Relaxed structures: TiSnSe4

In TiSnSe4, every Sn atom was replaced by Zr or Nb. Each began in the structure of TiSnSe4, and the atoms and the lattice relaxed within its symmetry.

TiSnSe4 (P-3m1), relaxed in r2SCAN+D3(BJ) (our DFT code):
{"group": "P-3m1", "cell": {"a": 3.698, "c": 12.265}, "sites": [["Se", "2d", "1/3", "2/3", 0.1316], ["Se", "2d", "1/3", "2/3", 0.6186], ["Sn", "1a", 0, 0, 0], ["Ti", "1b", 0, 0, 0.5]]}

TiSnSe4 (P-3m1), relaxed in rVV10 (our DFT code):
{"group": "P-3m1", "cell": {"a": 3.771, "c": 12.136}, "sites": [["Se", "2d", "1/3", "2/3", 0.1368], ["Se", "2d", "1/3", "2/3", 0.6212], ["Sn", "1a", 0, 0, 0], ["Ti", "1b", 0, 0, 0.5]]}

TiSnSe4 (P-3m1), relaxed in optB86b-vdW (VASP):
{"group": "P-3m1", "cell": {"a": 3.706, "c": 12.126}, "sites": [["Se", "2d", "1/3", "2/3", 0.136], ["Se", "2d", "1/3", "2/3", 0.6214], ["Sn", "1a", 0, 0, 0], ["Ti", "1b", 0, 0, 0.5]]}

TiSnSe4 (P-3m1), relaxed in HSE06+D3(BJ) (our DFT code):
{"group": "P-3m1", "cell": {"a": 3.646, "c": 11.796}, "sites": [["Se", "2d", "1/3", "2/3", 0.1364], ["Se", "2d", "1/3", "2/3", 0.6234], ["Sn", "1a", 0, 0, 0], ["Ti", "1b", 0, 0, 0.5]]}

TiSnSe4 (P-3m1), relaxed in rev-vdW-DF2 (CP2K):
{"group": "P-3m1", "cell": {"a": 3.744, "c": 12.136}, "sites": [["Se", "2d", "1/3", "2/3", 0.1368], ["Se", "2d", "1/3", "2/3", 0.6207], ["Sn", "1a", 0, 0, 0], ["Ti", "1b", 0, 0, 0.5]]}

TiZrSe4 (P-3m1), relaxed in r2SCAN+D3(BJ) (our DFT code):
{"group": "P-3m1", "cell": {"a": 3.672, "c": 12.162}, "sites": [["Se", "2d", "1/3", "2/3", 0.133], ["Se", "2d", "1/3", "2/3", 0.6204], ["Ti", "1b", 0, 0, 0.5], ["Zr", "1a", 0, 0, 0]]}

TiZrSe4 (P-3m1), relaxed in rVV10 (our DFT code):
{"group": "P-3m1", "cell": {"a": 3.71, "c": 12.186}, "sites": [["Se", "2d", "1/3", "2/3", 0.1353], ["Se", "2d", "1/3", "2/3", 0.6228], ["Ti", "1b", 0, 0, 0.5], ["Zr", "1a", 0, 0, 0]]}

TiZrSe4 (P-3m1), relaxed in HSE06+D3(BJ) (our DFT code):
{"group": "P-3m1", "cell": {"a": 3.609, "c": 11.701}, "sites": [["Se", "2d", "1/3", "2/3", 0.139], ["Se", "2d", "1/3", "2/3", 0.6254], ["Ti", "1b", 0, 0, 0.5], ["Zr", "1a", 0, 0, 0]]}

TiZrSe4 (P-3m1), relaxed in rev-vdW-DF2 (CP2K):
{"group": "P-3m1", "cell": {"a": 3.662, "c": 12.201}, "sites": [["Se", "2d", "1/3", "2/3", 0.135], ["Se", "2d", "1/3", "2/3", 0.6229], ["Ti", "1b", 0, 0, 0.5], ["Zr", "1a", 0, 0, 0]]}

TiNbSe4 (P-3m1), relaxed in rVV10 (our DFT code):
{"group": "P-3m1", "cell": {"a": 3.554, "c": 12.385}, "sites": [["Nb", "1a", 0, 0, 0], ["Se", "2d", "1/3", "2/3", 0.1346], ["Se", "2d", "1/3", "2/3", 0.626], ["Ti", "1b", 0, 0, 0.5]]}

TiNbSe4 (P-3m1), relaxed in optB86b-vdW (VASP):
{"group": "P-3m1", "cell": {"a": 3.486, "c": 12.278}, "sites": [["Nb", "1a", 0, 0, 0], ["Se", "2d", "1/3", "2/3", 0.1357], ["Se", "2d", "1/3", "2/3", 0.6272], ["Ti", "1b", 0, 0, 0.5]]}

TiNbSe4 (P-3m1), relaxed in HSE06+D3(BJ) (our DFT code):
{"group": "P-3m1", "cell": {"a": 3.433, "c": 11.784}, "sites": [["Nb", "1a", 0, 0, 0], ["Se", "2d", "1/3", "2/3", 0.1396], ["Se", "2d", "1/3", "2/3", 0.6306], ["Ti", "1b", 0, 0, 0.5]]}

TiNbSe4 (P-3m1), relaxed in rev-vdW-DF2 (CP2K):
{"group": "P-3m1", "cell": {"a": 3.513, "c": 12.356}, "sites": [["Nb", "1a", 0, 0, 0], ["Se", "2d", "1/3", "2/3", 0.1345], ["Se", "2d", "1/3", "2/3", 0.6262], ["Ti", "1b", 0, 0, 0.5]]}
